Crystal record: CaCoSb2 (P4/nmm)

The starting structure is a calculated one from the Alexandria database (agm002141232).

PBEsol: plane-wave DFT (VASP), gave the structure
HSE06: hybrid DFT (our DFT code), at the PBEsol geometry

Computing times, on virtual CPUs of a shared AMD EPYC server
Method | k-points | One run
PBEsol (VASP) | 10×10×4 | not given
r2SCAN (our DFT code) | 10×10×4 | 90 s on 1 CPU
HSE06 (our DFT code) | 8×8×3 | 1.8 min on 8 CPUs
PBEsol+DMFT (w2dynamics) | 8×8×4 | not given
One run is the wall time to compute the 8-atom cell from scratch, at fixed geometry with those k-points, plus any analysis of its bands, orbitals and charges, which differs between methods. DMFT's k-points and times are for primitive cells, which can have fewer atoms, and one run covers its bands and all the iterations of its loop.

PBEsol: This metal's shear constants change too much with the k-mesh or smearing to give. The anisotropy is the energy with the spins across an axis, as a mean over such directions, less that with them along it. Here that axis is the crystal's main axis of symmetry. It is the spin-orbit part alone, with no dipolar or shape energy, for a perfectly ordered crystal at 0 K, from the magnetic force theorem on a finer k-mesh than the one listed (in the first method, 15×15×7). In tests on 17 metals, PBEsol gave the measured sign for 16, but came within a factor of two for only 10. HSE06 tends to make a metal's bands too wide and its moments too large, so a GGA is often nearer to measurement. Bulk CaCoSb2 was computed with parallel spins. At its relaxed geometry under PBEsol, one antiparallel start ends within 15 meV per magnetic atom, so the true order is left open. A review of the runs doubts the magnetocrystalline anisotropy (positive for an easy axis) from PBEsol (VASP), as the k-mesh, or the interpolation on it, may be too coarse.

The crystal is tetragonal (P4/nmm). Its primitive cell in POSCAR format:
CaCoSb2
1.0
4.2619 0 0
0 4.2619 0
0 0 9.8405
Ca Co Sb
2 2 4
Direct
0.5 0 0.244
0 0.5 0.756
0 0 0
0.5 0.5 0
0 0 0.5
0.5 0.5 0.5
0.5 0 0.867
0 0.5 0.133

Formation energy (eV/atom): PBEsol gives −0.492
Spin moment per atom (μB): PBEsol gives 0.15, HSE06 gives 0.45
Volume per atom (Å³): PBEsol gives 22.34
Magnetocrystalline anisotropy (positive for an easy axis), in meV/atom: PBEsol gives 0.004

It has no band gap in PBEsol, and the states at the Fermi level are mainly Co d and Sb p. It has none in HSE06 either. OFR2 in the program VASP has no result, as it failed a test of convergence. Dynamical mean-field theory (PBEsol+DMFT in w2dynamics; U = 7.3 eV and J = 0.88 eV on Co d; a static U of 2 eV on Sb p) describes the paramagnet at 600 K. Such results depend on U and J, and some true Mott insulators stay metals. The paramagnet is a Fermi liquid. It has a mass enhancement of 1.5 and no large unscreened d moment.

At 0 K, the machine-learned potential MACE-MPA-0 finds it unstable, with imaginary vibration at the zone centre (down to 34i cm⁻¹).